Monoclinic Ca4ScNbSe8 from first principles

Ca4ScNbSe8 was modelled from Sr4BiNbO8 (C2/m; itself made from Sr2TiO4 by substitution) by replacing Bi by Sc, then replacing O by Se, then replacing Sr by Ca.

How was it computed?
PBE: plane-wave DFT (VASP), gave the structure
PET-MAD-S 1.6: machine-learned potential, relaxed for itself

Computing times, on virtual CPUs of a shared server
Method | k-points | One run
PBE (VASP) | 5×5×3 | 4.6 min on 4 CPUs
PET-MAD-S 1.6 | n/a | under 1 s on 1 CPU
One run is the wall time to compute the 14-atom cell from scratch, at fixed geometry with those k-points, plus any analysis of its bands, orbitals and charges, which differs between methods.

A machine-learned potential finds that this structure, once disturbed, distorts and gains at least 80 meV per atom.

Where are the atoms?
{"space_group": "C2/m (No. 12)", "abc_angstrom": [15.816, 5.069, 10.057], "angles": [90, 108.08, 90], "sites": [["Se", "4i", 0.161, 0, 0.4951], ["Se", "4i", 0.1795, 0, 0.1407], ["Se", "4i", 0.0619, 0, 0.7756], ["Se", "2b", 0, 0.5, 0], ["Se", "2d", 0, 0.5, 0.5], ["Ca", "4i", 0.6499, 0, 0.3262], ["Ca", "4i", 0.3521, 0, 0.1108], ["Nb", "2c", 0, 0, 0.5], ["Sc", "2a", 0, 0, 0]]}

Sc has 6 Se at 2.53 to 2.75 Å; Nb has 6 Se at 2.53 to 2.64 Å.

What does the calculation predict?
Property | PBE | PET-MAD-S 1.6
Formation energy (eV/atom) | −1.417 | −1.659
Volume per atom (Å³) | 27.38 | 27.01
Bulk modulus (GPa) | n/a | 49

It has no band gap in PBE.

What is known of its stability?
At 0 K, PET-MAD-S 1.6 finds it unstable, with imaginary vibration at the zone centre (down to 159i cm⁻¹).